Relaxed structures: CoAu2In2

In CoAu2In2, every Co atom was replaced by Fe, Ni, Cu or Pd. Each began in the structure of CoAu2In2, and the atoms and the lattice relaxed within its symmetry.

CoAu2In2 (P-3m1), spin-polarized, unstable to distortion according to a learned potential, relaxed in PBEsol (VASP):
{"group": "P-3m1", "cell": {"a": 4.399, "c": 5.7}, "sites": [["Au", "2d", "1/3", "2/3", 0.1624], ["Co", "1a", 0, 0, 0], ["In", "2d", "1/3", "2/3", 0.6627]]}

FeAu2In2 (P-3m1), spin-polarized, relaxed in PBEsol (VASP):
{"group": "P-3m1", "cell": {"a": 4.446, "c": 5.696}, "sites": [["Au", "2d", "1/3", "2/3", 0.1658], ["Fe", "1a", 0, 0, 0], ["In", "2d", "1/3", "2/3", 0.661]]}

NiAu2In2 (P-3m1), unstable to distortion according to a learned potential, relaxed in PBEsol (VASP):
{"group": "P-3m1", "cell": {"a": 4.381, "c": 5.695}, "sites": [["Au", "2d", "1/3", "2/3", 0.1601], ["In", "2d", "1/3", "2/3", 0.6616], ["Ni", "1a", 0, 0, 0]]}

CuAu2In2 (P-3m1), relaxed in PBEsol (VASP):
{"group": "P-3m1", "cell": {"a": 4.461, "c": 5.596}, "sites": [["Au", "2d", "1/3", "2/3", 0.1563], ["Cu", "1a", 0, 0, 0], ["In", "2d", "1/3", "2/3", 0.6563]]}

PdAu2In2 (P-3m1), unstable to distortion according to a learned potential, relaxed in PBEsol (VASP):
{"group": "P-3m1", "cell": {"a": 4.512, "c": 5.667}, "sites": [["Au", "2d", "1/3", "2/3", 0.1844], ["In", "2d", "1/3", "2/3", 0.678], ["Pd", "1a", 0, 0, 0]]}

PdAu2In2 (P-3m1), held on the lattice of CoAu2In2, relaxed in r2SCAN (VASP):
{"group": "P-3m1", "cell": {"a": 4.503, "c": 5.671}, "sites": [["Au", "2d", "1/3", "2/3", 0.1873], ["In", "2d", "1/3", "2/3", 0.6777], ["Pd", "1a", 0, 0, 0]]}

PdAu2In2 (P-3m1), held on the lattice of CoAu2In2, relaxed in PBEsol (VASP):
{"group": "P-3m1", "cell": {"a": 4.399, "c": 5.7}, "sites": [["Au", "2d", "1/3", "2/3", 0.1803], ["In", "2d", "1/3", "2/3", 0.6695], ["Pd", "1a", 0, 0, 0]]}
